Relaxed structures: Zr2Ir

In Zr2Ir, every Zr atom was replaced by Sc, Hf or Ta. Each began in the structure of Zr2Ir, and the atoms and the lattice relaxed within its symmetry.

Zr2Ir (I4/mmm), relaxed in r2SCAN (our DFT code):
{"group": "I4/mmm", "cell": {"a": 3.322, "c": 10.496}, "sites": [["Ir", "2a", 0, 0, 0], ["Zr", "4e", 0, 0, 0.3457]]}

Zr2Ir (I4/mmm), relaxed in PBEsol (our DFT code):
{"group": "I4/mmm", "cell": {"a": 3.307, "c": 10.287}, "sites": [["Ir", "2a", 0, 0, 0], ["Zr", "4e", 0, 0, 0.3453]]}

Zr2Ir (I4/mmm), relaxed in optPBE-vdW (VASP):
{"group": "I4/mmm", "cell": {"a": 3.348, "c": 10.488}, "sites": [["Ir", "2a", 0, 0, 0], ["Zr", "4e", 0, 0, 0.3454]]}

Zr2Ir (I4/mmm), relaxed in AM05 (Quantum ESPRESSO):
{"group": "I4/mmm", "cell": {"a": 3.306, "c": 10.287}, "sites": [["Ir", "2a", 0, 0, 0], ["Zr", "4e", 0, 0, 0.3455]]}

Zr2Ir (I4/mmm), relaxed in r2SCAN+D3(BJ)+SOC (our DFT code):
{"group": "I4/mmm", "cell": {"a": 3.306, "c": 10.423}, "sites": [["Ir", "2a", 0, 0, 0], ["Zr", "4e", 0, 0, 0.3449]]}

Zr2Ir (I4/mmm), relaxed in HSE06 (our DFT code):
{"group": "I4/mmm", "cell": {"a": 3.271, "c": 10.724}, "sites": [["Ir", "2a", 0, 0, 0], ["Zr", "4e", 0, 0, 0.3447]]}

Zr2Ir (I4/mmm), relaxed in LDA (SIESTA):
{"group": "I4/mmm", "cell": {"a": 3.284, "c": 10.208}, "sites": [["Ir", "2a", 0, 0, 0], ["Zr", "4e", 0, 0, 0.345]]}

Sc2Ir (I4/mmm), relaxed in PBEsol (our DFT code):
{"group": "I4/mmm", "cell": {"a": 3.095, "c": 12.237}, "sites": [["Ir", "2a", 0, 0, 0], ["Sc", "4e", 0, 0, 0.3645]]}

Sc2Ir (I4/mmm), relaxed in optPBE-vdW (VASP):
{"group": "I4/mmm", "cell": {"a": 3.16, "c": 12.184}, "sites": [["Ir", "2a", 0, 0, 0], ["Sc", "4e", 0, 0, 0.3637]]}

Sc2Ir (I4/mmm), relaxed in AM05 (Quantum ESPRESSO):
{"group": "I4/mmm", "cell": {"a": 3.091, "c": 12.241}, "sites": [["Ir", "2a", 0, 0, 0], ["Sc", "4e", 0, 0, 0.3644]]}

Sc2Ir (I4/mmm), relaxed in r2SCAN+D3(BJ)+SOC (our DFT code):
{"group": "I4/mmm", "cell": {"a": 3.098, "c": 12.318}, "sites": [["Ir", "2a", 0, 0, 0], ["Sc", "4e", 0, 0, 0.3643]]}

Sc2Ir (I4/mmm), relaxed in HSE06 (our DFT code):
{"group": "I4/mmm", "cell": {"a": 3.106, "c": 12.523}, "sites": [["Ir", "2a", 0, 0, 0], ["Sc", "4e", 0, 0, 0.366]]}

Sc2Ir (I4/mmm), relaxed in LDA (SIESTA):
{"group": "I4/mmm", "cell": {"a": 3.06, "c": 12.109}, "sites": [["Ir", "2a", 0, 0, 0], ["Sc", "4e", 0, 0, 0.3638]]}

Hf2Ir (I4/mmm), relaxed in optPBE-vdW (VASP):
{"group": "I4/mmm", "cell": {"a": 3.277, "c": 10.602}, "sites": [["Hf", "4e", 0, 0, 0.3441], ["Ir", "2a", 0, 0, 0]]}

Hf2Ir (I4/mmm), relaxed in AM05 (Quantum ESPRESSO):
{"group": "I4/mmm", "cell": {"a": 3.245, "c": 10.388}, "sites": [["Hf", "4e", 0, 0, 0.3443], ["Ir", "2a", 0, 0, 0]]}

Hf2Ir (I4/mmm), relaxed in r2SCAN+D3(BJ)+SOC (our DFT code):
{"group": "I4/mmm", "cell": {"a": 3.233, "c": 10.529}, "sites": [["Hf", "4e", 0, 0, 0.3436], ["Ir", "2a", 0, 0, 0]]}

Hf2Ir (I4/mmm), relaxed in HSE06 (our DFT code):
{"group": "I4/mmm", "cell": {"a": 3.219, "c": 10.84}, "sites": [["Hf", "4e", 0, 0, 0.344], ["Ir", "2a", 0, 0, 0]]}

Hf2Ir (I4/mmm), relaxed in LDA (SIESTA):
{"group": "I4/mmm", "cell": {"a": 3.217, "c": 10.224}, "sites": [["Hf", "4e", 0, 0, 0.3434], ["Ir", "2a", 0, 0, 0]]}

Ta2Ir (I4/mmm), unstable to distortion according to a learned potential, relaxed in PBEsol (our DFT code):
{"group": "I4/mmm", "cell": {"a": 3.255, "c": 9.351}, "sites": [["Ir", "2a", 0, 0, 0], ["Ta", "4e", 0, 0, 0.3367]]}

Ta2Ir (I4/mmm), unstable to distortion according to a learned potential, relaxed in optPBE-vdW (VASP):
{"group": "I4/mmm", "cell": {"a": 3.295, "c": 9.494}, "sites": [["Ir", "2a", 0, 0, 0], ["Ta", "4e", 0, 0, 0.3362]]}

Ta2Ir (I4/mmm), unstable to distortion according to a learned potential, relaxed in AM05 (Quantum ESPRESSO):
{"group": "I4/mmm", "cell": {"a": 3.252, "c": 9.345}, "sites": [["Ir", "2a", 0, 0, 0], ["Ta", "4e", 0, 0, 0.3369]]}

Ta2Ir (I4/mmm), unstable to distortion according to a learned potential, relaxed in r2SCAN+D3(BJ)+SOC (our DFT code):
{"group": "I4/mmm", "cell": {"a": 3.254, "c": 9.384}, "sites": [["Ir", "2a", 0, 0, 0], ["Ta", "4e", 0, 0, 0.3368]]}

Ta2Ir (I4/mmm), unstable to distortion according to a learned potential, relaxed in HSE06 (our DFT code):
{"group": "I4/mmm", "cell": {"a": 3.259, "c": 9.446}, "sites": [["Ir", "2a", 0, 0, 0], ["Ta", "4e", 0, 0, 0.3366]]}

Ta2Ir (I4/mmm), unstable to distortion according to a learned potential, relaxed in LDA (SIESTA):
{"group": "I4/mmm", "cell": {"a": 3.232, "c": 9.265}, "sites": [["Ir", "2a", 0, 0, 0], ["Ta", "4e", 0, 0, 0.3363]]}

Ta2Ir (I4/mmm), held on the lattice of Zr2Ir, relaxed in r2SCAN (our DFT code):
{"group": "I4/mmm", "cell": {"a": 3.322, "c": 10.492}, "sites": [["Ir", "2a", 0, 0, 0], ["Ta", "4e", 0, 0, 0.3389]]}

Ta2Ir (I4/mmm), held on the lattice of Zr2Ir, relaxed in PBEsol (our DFT code):
{"group": "I4/mmm", "cell": {"a": 3.307, "c": 10.287}, "sites": [["Ir", "2a", 0, 0, 0], ["Ta", "4e", 0, 0, 0.339]]}

Ta2Ir (I4/mmm), held on the lattice of Zr2Ir, relaxed in optPBE-vdW (VASP):
{"group": "I4/mmm", "cell": {"a": 3.348, "c": 10.489}, "sites": [["Ir", "2a", 0, 0, 0], ["Ta", "4e", 0, 0, 0.3381]]}

Ta2Ir (I4/mmm), held on the lattice of Zr2Ir, relaxed in AM05 (Quantum ESPRESSO):
{"group": "I4/mmm", "cell": {"a": 3.306, "c": 10.288}, "sites": [["Ir", "2a", 0, 0, 0], ["Ta", "4e", 0, 0, 0.3393]]}

Ta2Ir (I4/mmm), held on the lattice of Zr2Ir, relaxed in r2SCAN+D3(BJ)+SOC (our DFT code):
{"group": "I4/mmm", "cell": {"a": 3.306, "c": 10.422}, "sites": [["Ir", "2a", 0, 0, 0], ["Ta", "4e", 0, 0, 0.3391]]}

Ta2Ir (I4/mmm), held on the lattice of Zr2Ir, relaxed in HSE06 (our DFT code):
{"group": "I4/mmm", "cell": {"a": 3.271, "c": 10.723}, "sites": [["Ir", "2a", 0, 0, 0], ["Ta", "4e", 0, 0, 0.3394]]}

Ta2Ir (I4/mmm), held on the lattice of Zr2Ir, relaxed in LDA (SIESTA):
{"group": "I4/mmm", "cell": {"a": 3.284, "c": 10.207}, "sites": [["Ir", "2a", 0, 0, 0], ["Ta", "4e", 0, 0, 0.3384]]}
